Relaxed structures: YGa4AlN6

In YGa4AlN6, every Y atom was replaced by Sc or In. Each began in the structure of YGa4AlN6, and the atoms and the lattice relaxed within its symmetry.

ScGa4AlN6 (Cm), relaxed in PBE:
{"group": "Cm", "cell": {"a": 5.642, "b": 9.768, "c": 5.231, "beta": 90.11}, "sites": [["Al", "2a", 0.3274, 0, 0.4937], ["Ga", "4b", 0.1685, 0.1655, 0.9917], ["Ga", "4b", 0.3359, 0.3305, 0.4927], ["N", "2a", 0.1564, 0.5, 0.3928], ["N", "2a", 0.3151, 0, 0.8564], ["N", "4b", 0.1706, 0.1622, 0.3709], ["N", "4b", 0.3431, 0.3244, 0.8691], ["Sc", "2a", 0.1649, 0.5, 0.9844]]}

InGa4AlN6 (Cm), relaxed in PBE:
{"group": "Cm", "cell": {"a": 5.651, "b": 9.783, "c": 5.296, "beta": 90.06}, "sites": [["Al", "2a", 0.3267, 0, 0.4936], ["Ga", "4b", 0.1677, 0.1654, 0.9924], ["Ga", "4b", 0.3373, 0.3298, 0.4933], ["In", "2a", 0.164, 0.5, 0.9906], ["N", "2a", 0.1578, 0.5, 0.4037], ["N", "2a", 0.3064, 0, 0.8519], ["N", "4b", 0.1713, 0.1622, 0.3679], ["N", "4b", 0.3463, 0.3204, 0.8645]]}
